Crystal record: SrNiSi2 (R-3m)

The starting structure is a calculated one from the Alexandria database (agm003186639).

Our DFT code relaxed the cell in r2SCAN, with our DFT code's soft PAW datasets, plane waves to 500 eV, Gaussian smearing of 0.1 eV. A copy was also relaxed with the hybrid HSE06 (our DFT code).

Computing times, on virtual CPUs of a shared Intel Xeon server
Method | k-points | One run
r2SCAN (our DFT code) | 11×11×11 | 59 s on 1 CPU
r2SCAN+rVV10 (our DFT code) | 11×11×11 | 43 s on 1 CPU
MS1 (VASP) | 11×11×11 | not given
HSE06 (our DFT code) | 9×9×9 | 59 s on 4 CPUs
HISS (our DFT code) | 9×9×9 | 57 s on 4 CPUs
One run is the wall time to compute the 4-atom cell from scratch, at fixed geometry with those k-points, plus any analysis of its bands, orbitals and charges, which differs between methods.

The properties listed below are for a state with no moment on Ni. The plasma energy is the unscreened one, from the bands' slopes on the Fermi surface, which was sampled on a fine grid of its own, and not on the k-mesh. It is not the plasmon's energy, which is shifted by transitions between bands. Among metals that have been measured, Drude fits to optical data mostly come within 10% of such values for simple and noble metals. They are up to about 40% lower for transition metals and their compounds, and lower still for strongly correlated ones. The mean over directions is a root mean square, and can be far from the value in any one direction: here the values in the basal plane and along c differ by a factor of up to 1.5. The resistivity is only the part that phonons cause in a perfect, ordered crystal, by the Boltzmann equation with harmonic phonons and no thermal expansion. In tests, half of 74 compounds measured 1.1 to 2 times r2SCAN's value, or 1.2 to 2.1 times PBEsol's, in part from their defects. A quarter measured more, carbides often several times as much, and a few about a third less than was computed. The mean over directions is the inverse of the mean conductivity, and is near a polycrystal's value. HSE06 tends to make a metal's bands too wide and its moments too large, so a GGA is often nearer to measurement.

data_SrNiSi2
_symmetry_space_group_name_H-M 'R-3m'
_symmetry_Int_Tables_number 166
_cell_length_a 3.909
_cell_length_b 3.909
_cell_length_c 17.165
_cell_angle_alpha 90
_cell_angle_beta 90
_cell_angle_gamma 120
loop_
_atom_site_label
_atom_site_fract_x
_atom_site_fract_y
_atom_site_fract_z
Si1 0 0 0.2039
Ni1 0 0 0.5
Sr1 0 0 0

At 0 K, r2SCAN finds no imaginary vibration in a supercell of 256 atoms.

Formation energy (eV/atom): r2SCAN gives −0.576, HSE06 gives −0.557
Volume per atom (Å³): r2SCAN gives 18.93, HSE06 gives 18.95
Resistivity from phonons at 300 K (mean over directions), in μΩ cm: r2SCAN gives 15.6
Drude plasma energy (mean over directions), in eV: r2SCAN gives 4.50

It has no band gap in r2SCAN. It has none in HSE06 or HISS either.